Relaxed structures: Na2CO3

Biaxial strain was applied to Na2CO3 in the (010) plane. Positive strain is tensile. The atoms and the rest of the lattice relaxed, so that the only stress is the imposed one.

Na2CO3 (C2/m), +1% biaxial strain in the (010) plane, relaxed in PBE (VASP):
{"group": "C2/m", "cell": {"a": 9.048, "b": 5.312, "c": 6.205, "beta": 102.16}, "sites": [["C", "4i", 0.1633, 0.5, 0.2488], ["Na", "2a", 0, 0, 0], ["Na", "2c", 0, 0, 0.5], ["Na", "4i", 0.1717, 0.5, 0.7501], ["O", "4i", 0.2118, 0, 0.8242], ["O", "8j", 0.1007, 0.2881, 0.2856]]}

Na2CO3 (C2/m), +2% biaxial strain in the (010) plane, relaxed in PBE (VASP):
{"group": "C2/m", "cell": {"a": 9.138, "b": 5.284, "c": 6.266, "beta": 102.16}, "sites": [["C", "4i", 0.1633, 0.5, 0.2487], ["Na", "2a", 0, 0, 0], ["Na", "2c", 0, 0, 0.5], ["Na", "4i", 0.1736, 0.5, 0.7537], ["O", "4i", 0.212, 0, 0.8214], ["O", "8j", 0.1008, 0.287, 0.2838]]}

Na2CO3 (C2/m), +3% biaxial strain in the (010) plane, relaxed in PBE (VASP):
{"group": "C2/m", "cell": {"a": 9.228, "b": 5.259, "c": 6.328, "beta": 102.16}, "sites": [["C", "4i", 0.1631, 0.5, 0.2485], ["Na", "2a", 0, 0, 0], ["Na", "2c", 0, 0, 0.5], ["Na", "4i", 0.1757, 0.5, 0.7567], ["O", "4i", 0.2123, 0, 0.8189], ["O", "8j", 0.101, 0.2859, 0.282]]}

Na2CO3 (C2/m), +3% biaxial strain in the (010) plane, other dimensions held, relaxed in PBE (VASP):
{"group": "C2/m", "cell": {"a": 9.228, "b": 5.34, "c": 6.328, "beta": 102.16}, "sites": [["C", "4i", 0.1621, 0.5, 0.2478], ["Na", "2a", 0, 0, 0], ["Na", "2c", 0, 0, 0.5], ["Na", "4i", 0.1745, 0.5, 0.7567], ["O", "4i", 0.2133, 0, 0.8192], ["O", "8j", 0.0997, 0.2888, 0.2811]]}
